Relaxed structures: NbMoGe2Si2

A uniaxial stress strained NbMoGe2Si2 along [100]. Positive strain is tensile. Indices refer to the conventional cell of the ordered crystal (F222). The atoms and the rest of the lattice relaxed, so that the only stress is the imposed one.

NbMoGe2Si2 (F222), relaxed in LDA (GPAW):
{"group": "F222", "cell": {"a": 4.746, "b": 8.427, "c": 8.643}, "sites": [["Ge", "8i", 0.25, 0.091, 0.25], ["Mo", "4d", 0.25, 0.25, 0.75], ["Nb", "4b", 0, 0, 0.5], ["Si", "8f", 0, 0.1592, 0]]}

NbMoGe2Si2 (F222), -0.75% uniaxial strain along [100], relaxed in r2SCAN (VASP):
{"group": "F222", "cell": {"a": 4.751, "b": 8.65, "c": 8.684}, "sites": [["Ge", "8i", 0.25, 0.0943, 0.25], ["Mo", "4d", 0.25, 0.25, 0.75], ["Nb", "4b", 0, 0, 0.5], ["Si", "8f", 0, 0.156, 0]]}

NbMoGe2Si2 (F222), -0.75% uniaxial strain along [100], relaxed in PBE (VASP):
{"group": "F222", "cell": {"a": 4.785, "b": 8.65, "c": 8.755}, "sites": [["Ge", "8i", 0.25, 0.0929, 0.25], ["Mo", "4d", 0.25, 0.25, 0.75], ["Nb", "4b", 0, 0, 0.5], ["Si", "8f", 0, 0.1576, 0]]}

NbMoGe2Si2 (F222), -1.5% uniaxial strain along [100], relaxed in r2SCAN (VASP):
{"group": "F222", "cell": {"a": 4.715, "b": 8.673, "c": 8.695}, "sites": [["Ge", "8i", 0.25, 0.0947, 0.25], ["Mo", "4d", 0.25, 0.25, 0.75], ["Nb", "4b", 0, 0, 0.5], ["Si", "8f", 0, 0.1559, 0]]}

NbMoGe2Si2 (F222), -1.5% uniaxial strain along [100], relaxed in PBE (VASP):
{"group": "F222", "cell": {"a": 4.749, "b": 8.672, "c": 8.767}, "sites": [["Ge", "8i", 0.25, 0.0933, 0.25], ["Mo", "4d", 0.25, 0.25, 0.75], ["Nb", "4b", 0, 0, 0.5], ["Si", "8f", 0, 0.1574, 0]]}

NbMoGe2Si2 (F222), -2.25% uniaxial strain along [100], relaxed in r2SCAN (VASP):
{"group": "F222", "cell": {"a": 4.679, "b": 8.695, "c": 8.707}, "sites": [["Ge", "8i", 0.25, 0.0951, 0.25], ["Mo", "4d", 0.25, 0.25, 0.75], ["Nb", "4b", 0, 0, 0.5], ["Si", "8f", 0, 0.1558, 0]]}

NbMoGe2Si2 (F222), -2.25% uniaxial strain along [100], relaxed in PBE (VASP):
{"group": "F222", "cell": {"a": 4.713, "b": 8.693, "c": 8.78}, "sites": [["Ge", "8i", 0.25, 0.0937, 0.25], ["Mo", "4d", 0.25, 0.25, 0.75], ["Nb", "4b", 0, 0, 0.5], ["Si", "8f", 0, 0.1572, 0]]}

NbMoGe2Si2 (F222), -2.25% uniaxial strain along [100], relaxed in LDA (GPAW):
{"group": "F222", "cell": {"a": 4.639, "b": 8.474, "c": 8.69}, "sites": [["Ge", "8i", 0.25, 0.0921, 0.25], ["Mo", "4d", 0.25, 0.25, 0.75], ["Nb", "4b", 0, 0, 0.5], ["Si", "8f", 0, 0.1589, 0]]}

NbMoGe2Si2 (F222), -2.25% uniaxial strain along [100], other dimensions held, relaxed in r2SCAN (VASP):
{"group": "F222", "cell": {"a": 4.679, "b": 8.629, "c": 8.673}, "sites": [["Ge", "8i", 0.25, 0.0944, 0.25], ["Mo", "4d", 0.25, 0.25, 0.75], ["Nb", "4b", 0, 0, 0.5], ["Si", "8f", 0, 0.1564, 0]]}

NbMoGe2Si2 (F222), -2.25% uniaxial strain along [100], other dimensions held, relaxed in PBE (VASP):
{"group": "F222", "cell": {"a": 4.713, "b": 8.629, "c": 8.743}, "sites": [["Ge", "8i", 0.25, 0.0932, 0.25], ["Mo", "4d", 0.25, 0.25, 0.75], ["Nb", "4b", 0, 0, 0.5], ["Si", "8f", 0, 0.1577, 0]]}
